Cubic Sc6Y2CN from first principles

Sc6Y2CN was built from Sc3InN (Pm-3m) by replacing 50% of the N by C in an ordered pattern, then replacing In by Y.

The geometry is from PBE (420 eV cutoff) under symmetry constraints. Values from the machine-learned potential PET-OMat-S and r2SCAN follow a separate relaxation.

Computing times, on virtual CPUs of a shared Intel Xeon (Granite Rapids) server
Method | k-points | One run
PBE | 6×6×6 | 33 s on 1 CPU
r2SCAN | 6×6×6 | 26 s on 1 CPU
PET-OMat-S | n/a | under 1 s on 1 CPU
One run is the wall time to compute the 10-atom cell from scratch, at fixed geometry with those k-points, plus any analysis of its bands, orbitals and charges, which differs between methods.

The density of states is a broadened average over interpolated bands, and can be 20% or more from the value at the Fermi level itself. The formation energy's elemental references include diamond-cubic C.

Property | Method and value
Formation energy (eV/atom) | PBE gives −0.315, PET-OMat-S gives −0.329, r2SCAN gives −0.367
Volume per atom (Å³) | PBE gives 20.50, PET-OMat-S gives 20.60, r2SCAN gives 20.60
Bulk modulus (GPa) | PBE gives 75, PET-OMat-S gives 71
Density of states at E_F (states/eV per atom) | PBE gives 1.77, r2SCAN gives 1.77
Shear modulus (GPa) | PBE gives 23, PET-OMat-S gives 25
Highest phonon at Γ (cm⁻¹) | PBE gives 299, PET-OMat-S gives 291

It has no band gap in PBE, and the states at the Fermi level are mainly Sc d and Y d.

At 0 K, PBE finds no imaginary vibration at the zone centre.

The crystal is cubic (Fm-3m). Its primitive cell in extended XYZ format, in Å:
10
Lattice="0 4.6801 4.6801 4.6801 0 4.6801 4.6801 4.6801 0" pbc="T T T"
C 2.34 2.34 2.34
N 7.02 7.02 7.02
Sc 7.02 7.02 9.327
Sc 7.02 7.02 4.713
Sc 7.02 9.327 7.02
Sc 7.02 4.713 7.02
Sc 9.327 7.02 7.02
Sc 4.713 7.02 7.02
Y 0 0 0
Y 4.68 4.68 4.68